Relaxed structures: TaSe2

A uniaxial stress strained a sheet of TaSe2 along a shortest lattice vector. Positive strain is tensile. The atoms and the rest of the lattice relaxed, so that the only stress is the imposed one.

A sheet of TaSe2, relaxed in LDA (GPAW):
3
Lattice="3.3937 0 0 -1.6968 2.939 0 0 0 16.3641" pbc="T T F"
Se 1.697 0.98 6.523
Ta 0 0 8.181
Se 1.697 0.98 9.839

A sheet of TaSe2, relaxed in PBEsol (CP2K):
3
Lattice="3.4321 0 0 -1.716 2.9722 0 0 0 16.3641" pbc="T T F"
Se 1.716 0.991 6.504
Ta 0 0 8.181
Se 1.716 0.991 9.858

A sheet of TaSe2, -0.75% uniaxial strain along a shortest lattice vector, relaxed in PBE (VASP):
3
Lattice="3.4467 0 0 -1.7234 3.015 0 0 0 16.3641" pbc="T T F"
Se 1.723 1.006 6.501
Ta 1.723 3.012 8.181
Se 1.723 1.006 9.861

A sheet of TaSe2, -0.75% uniaxial strain along a shortest lattice vector, relaxed in r2SCAN (VASP):
3
Lattice="3.4446 0 0 -1.7223 3.013 0 0 0 16.3641" pbc="T T F"
Se 1.722 1.006 6.52
Ta 1.722 3.011 8.181
Se 1.722 1.006 9.842

A sheet of TaSe2, -0.75% uniaxial strain along a shortest lattice vector, relaxed in PBEsol (CP2K):
3
Lattice="3.4064 0 0 -1.7032 2.9798 0 0 0 16.3641" pbc="T T F"
Se 1.703 0.995 6.501
Ta 1.703 2.977 8.181
Se 1.703 0.995 9.861

A sheet of TaSe2, +0.75% uniaxial strain along a shortest lattice vector, relaxed in PBE (VASP):
3
Lattice="3.4988 0 0 -1.7494 2.9996 0 0 0 16.3641" pbc="T T F"
Se 1.749 0.999 6.506
Ta 0 0.003 8.181
Se 1.749 0.999 9.856

A sheet of TaSe2, +0.75% uniaxial strain along a shortest lattice vector, relaxed in r2SCAN (VASP):
3
Lattice="3.4966 0 0 -1.7483 2.998 0 0 0 16.3641" pbc="T T F"
Se 1.748 0.998 6.525
Ta 0 0.002 8.181
Se 1.748 0.998 9.837

A sheet of TaSe2, +0.75% uniaxial strain along a shortest lattice vector, relaxed in PBEsol (CP2K):
3
Lattice="3.4578 0 0 -1.7289 2.9645 0 0 0 16.3641" pbc="T T F"
Se 1.729 0.987 6.507
Ta 0 0.003 8.181
Se 1.729 0.987 9.855

A sheet of TaSe2, +1.5% uniaxial strain along a shortest lattice vector, relaxed in PBE (VASP):
3
Lattice="3.5248 0 0 -1.7624 2.9916 0 0 0 16.3641" pbc="T T F"
Se 1.762 0.995 6.509
Ta 0 0.005 8.181
Se 1.762 0.995 9.853

A sheet of TaSe2, +1.5% uniaxial strain along a shortest lattice vector, relaxed in LDA (GPAW):
3
Lattice="3.4445 0 0 -1.7223 2.9227 0 0 0 16.3641" pbc="T T F"
Se 1.722 0.971 6.528
Ta 0 0.006 8.181
Se 1.722 0.971 9.834

A sheet of TaSe2, +1.5% uniaxial strain along a shortest lattice vector, relaxed in r2SCAN (VASP):
3
Lattice="3.5227 0 0 -1.7613 2.9901 0 0 0 16.3641" pbc="T T F"
Se 1.761 0.994 6.528
Ta 0 0.005 8.181
Se 1.761 0.994 9.834

A sheet of TaSe2, +1.5% uniaxial strain along a shortest lattice vector, relaxed in PBEsol (CP2K):
3
Lattice="3.4836 0 0 -1.7418 2.9564 0 0 0 16.3641" pbc="T T F"
Se 1.742 0.983 6.509
Ta 0 0.006 8.181
Se 1.742 0.983 9.853

A sheet of TaSe2, +1.5% uniaxial strain along a shortest lattice vector, other dimensions held, relaxed in PBE (VASP):
3
Lattice="3.5248 0 0 -1.7624 3.0075 0 0 0 16.3641" pbc="T T F"
Se 1.762 1.001 6.512
Ta 0 0.004 8.181
Se 1.762 1.001 9.85

A sheet of TaSe2, +1.5% uniaxial strain along a shortest lattice vector, other dimensions held, relaxed in r2SCAN (VASP):
3
Lattice="3.5227 0 0 -1.7613 3.0056 0 0 0 16.3641" pbc="T T F"
Se 1.761 1 6.531
Ta 0 0.004 8.181
Se 1.761 1 9.831

A sheet of TaSe2, +1.5% uniaxial strain along a shortest lattice vector, other dimensions held, relaxed in PBEsol (CP2K):
3
Lattice="3.4836 0 0 -1.7418 2.9723 0 0 0 16.3641" pbc="T T F"
Se 1.742 0.989 6.512
Ta 0 0.004 8.181
Se 1.742 0.989 9.85
